Relaxed structures: ZrSnTe

One point defect at a time was put into ZrSnTe: Sn vacancy; Te-on-Zr antisite. The perfect cell has 24 atoms. Its lattice was held, and the atoms relaxed.

ZrSnTe (P4/nmm), relaxed in LDA (VASP):
{"group": "P4/nmm", "origin": 2, "cell": {"a": 4.019, "c": 8.624}, "sites": [["Sn", "2a", 0.25, 0.75, 0], ["Te", "2c", 0.25, 0.25, 0.6184], ["Zr", "2c", 0.25, 0.25, 0.2644]]}

A neutral Sn vacancy in ZrSnTe (P4/nmm), 24-atom cell, relaxed in LDA (VASP):
{"group": "I-4m2", "cell": {"a": 8.039, "c": 17.249}, "sites": [["Sn", "2b", 0, 0, 0.5], ["Sn", "4f", 0, 0.5, 0.001], ["Sn", "8g", 0.2331, 0.2331, 0], ["Te", "8i", 0, 0.2477, 0.1881], ["Te", "8i", 0, 0.2489, 0.6906], ["Zr", "8i", 0, 0.2493, 0.3681], ["Zr", "8i", 0, 0.2567, 0.8671]]}

A neutral Te-on-Zr antisite in ZrSnTe (P4/nmm), 24-atom cell, relaxed in LDA (VASP):
{"group": "I4mm", "cell": {"a": 8.039, "c": 17.249}, "sites": [["Sn", "8d", 0, 0.2459, 0.5043], ["Sn", "8d", 0, 0.2619, 0.9939], ["Te", "2a", 0, 0, 0.1078], ["Te", "2a", 0, 0, 0.3116], ["Te", "2a", 0, 0, 0.8126], ["Te", "4b", 0, 0.5, 0.3107], ["Te", "8c", 0.2447, 0.2447, 0.6927], ["Zr", "2a", 0, 0, 0.639], ["Zr", "4b", 0, 0.5, 0.1349], ["Zr", "8c", 0.2457, 0.2457, 0.3685]]}
